Relaxed structures: NbOI2

The amount of Ta in NbOI2 was varied, by putting it in place of one Nb atom in cells of 32 and 16 atoms. In each cell the atoms and the lattice relaxed.

NbOI2 (C2), relaxed in r2SCAN+D3(BJ):
{"group": "C2", "cell": {"a": 15.402, "b": 3.903, "c": 7.53, "beta": 105.36}, "sites": [["I", "4c", 0.1269, 0.9947, 0.5677], ["I", "4c", 0.1539, 0.9992, 0.0854], ["Nb", "4c", 0.0005, 0.0342, 0.7923], ["O", "4c", 0.0007, 0.5027, 0.7875]]}

Ta substituting for Nb in NbOI2 (C2), 12.5% Ta, relaxed in r2SCAN+D3(BJ):
32
Lattice="-5.4902 1.9421 7.4347 -2.0303 5.8321 -7.4438 -7.5295 -7.7827 -0.0104" pbc="T T T"
I -5.791 1.93 -5.562
I -9.577 -1.949 -5.168
I -7.51 -3.893 -2.297
I -7.493 -0.002 -2.301
I -7.506 3.89 -2.297
I -11.289 -0.016 -1.904
I -3.781 -0.011 -1.881
I -3.764 3.879 -1.892
O -9.133 -5.825 -0.022
O -5.927 -5.821 0.002
Nb -9.092 -3.771 -0.019
Nb -5.962 -3.79 -0.002
O -9.124 -1.935 -0.022
O -5.926 -1.926 0.001
Nb -13.481 0.095 -0.01
Nb -9.086 0.118 -0.019
Ta -5.977 0.092 -0.002
Nb -1.566 0.12 -0.009
O -9.124 1.959 -0.022
O -5.923 1.956 0.002
Nb -9.086 4.005 -0.018
Nb -5.958 3.984 0.001
O -9.128 5.845 -0.022
O -5.919 5.843 0.004
I -11.282 -3.905 1.875
I -11.277 -0.017 1.875
I -3.772 -0.012 1.869
I -7.543 -3.893 2.277
I -7.527 -0.002 2.28
I -7.542 3.891 2.28
I -5.473 1.945 5.15
I -9.261 -1.961 5.541

Ta substituting for Nb in NbOI2 (C2), 12.5% Ta, relaxed in PBE+D3(BJ):
32
Lattice="-5.4843 1.9383 7.3126 -2.0164 5.8252 -7.314 -7.5115 -7.7738 -0.0013" pbc="T T T"
I -5.763 1.932 -5.424
I -9.547 -1.94 -5.029
I -7.489 -3.885 -2.288
I -7.476 0.004 -2.294
I -7.484 3.892 -2.288
I -11.266 -0.011 -1.895
I -3.772 -0.006 -1.882
I -3.759 3.883 -1.892
O -9.124 -5.813 -0.016
O -5.899 -5.812 0.014
Nb -9.075 -3.784 -0.011
Nb -5.942 -3.808 0.008
O -9.115 -1.929 -0.017
O -5.899 -1.925 0.013
Nb -13.442 0.074 0.008
Nb -9.071 0.101 -0.011
Ta -5.953 0.074 0.007
Nb -1.566 0.104 -0.01
O -9.115 1.96 -0.017
O -5.894 1.96 0.014
Nb -9.069 3.983 -0.011
Nb -5.937 3.963 0.01
O -9.118 5.842 -0.017
O -5.891 5.84 0.015
I -11.25 -3.892 1.891
I -11.244 -0.012 1.89
I -3.754 -0.006 1.879
I -7.528 -3.884 2.285
I -7.515 0.004 2.289
I -7.526 3.893 2.287
I -5.463 1.948 5.028
I -9.25 -1.956 5.421

Ta substituting for Nb in NbOI2 (C2), 25% Ta, relaxed in r2SCAN+D3(BJ):
16
Lattice="-0.0152 -7.7516 0.0003 2.0359 1.9414 7.4521 -7.526 -3.8903 -0.0098" pbc="T T T"
O -5.938 -9.678 0.002
Ta -5.986 -7.726 -0.001
O -5.93 -5.805 0.003
Nb -5.959 -3.85 0
I -3.783 -7.752 1.872
I -3.756 -3.875 1.889
I -0.009 -3.86 2.293
I -0.019 0.017 2.291
I -5.465 -5.809 5.15
I -5.488 -9.686 5.154
I -1.757 -5.809 5.569
I -1.732 -1.933 5.553
Nb 0.458 -5.705 7.444
O 0.422 -3.854 7.439
Nb 0.47 -1.828 7.444
O 0.43 0.026 7.439

Ta substituting for Nb in NbOI2 (C2), 25% Ta, relaxed in PBE+D3(BJ):
16
Lattice="-0.0135 -7.7572 -0.0008 2.0245 1.9434 7.3215 -7.5075 -3.8914 -0.0039" pbc="T T T"
O -5.909 -9.684 0.01
Ta -5.963 -7.734 0.005
O -5.902 -5.804 0.011
Nb -5.938 -3.855 0.007
I -3.766 -7.754 1.878
I -3.742 -3.874 1.894
I -0.015 -3.861 2.292
I -0.021 0.019 2.289
I -5.476 -9.69 5.029
I -5.459 -5.809 5.024
I -1.759 -5.808 5.436
I -1.737 -1.929 5.424
Nb 0.446 -5.72 7.311
O 0.404 -3.852 7.306
Nb 0.454 -1.841 7.311
O 0.411 0.03 7.306
